Computed properties of W2SnReS8 (P3m1)

W2SnReS8 was built from W2MoReS8 (P3m1; itself made from MoS2 by substitution) by replacing Mo by Sn.

How was it computed?
The geometry is from PBE+D3(BJ) (GPAW, 550 eV cutoff) under symmetry constraints. Single-point runs followed with LAK (VASP).

Computing times, on virtual CPUs of a shared server
Method | k-points | One run
PBE+D3(BJ) (GPAW) | 11×11×1 | 1.7 min on 8 CPUs
LAK (VASP) | 11×11×1 | not given
One run is the wall time to compute the 12-atom cell from scratch, at fixed geometry with those k-points, plus any analysis of its bands, orbitals and charges, which differs between methods.

A machine-learned potential finds that this structure, once disturbed, distorts and gains at least 13 meV per atom. The density of states is a broadened average over interpolated bands, and can be 20% or more from the value at the Fermi level itself. The formation energy's elemental references include the S8 molecule.

Where are the atoms?
{"space_group": "P3m1 (No. 156)", "abc_angstrom": [3.279, 3.279, 23.807], "angles": [90, 90, 120], "sites": [["S", "1b", 0.3333, 0.6667, 0.3129], ["S", "1a", 0, 0, 0.1904], ["S", "1b", 0.3333, 0.6667, 0.4417], ["S", "1a", 0, 0, 0.0616], ["S", "1b", 0.3333, 0.6667, 0.8015], ["S", "1a", 0, 0, 0.6863], ["S", "1b", 0.3333, 0.6667, 0.9417], ["S", "1a", 0, 0, 0.5638], ["Sn", "1a", 0, 0, 0.8719], ["W", "1b", 0.3333, 0.6667, 0.1261], ["W", "1a", 0, 0, 0.3774], ["Re", "1b", 0.3333, 0.6667, 0.6248]]}

What does the calculation predict?
Formation energy (eV/atom): PBE+D3(BJ) gives −0.572
Volume per atom (Å³): PBE+D3(BJ) gives 18.48
Density of states within 0.4 eV of E_F (states/eV per atom): PBE+D3(BJ) gives 0.25, LAK gives 0.20

It has no band gap in PBE+D3(BJ), and the states at the Fermi level are mainly Re d.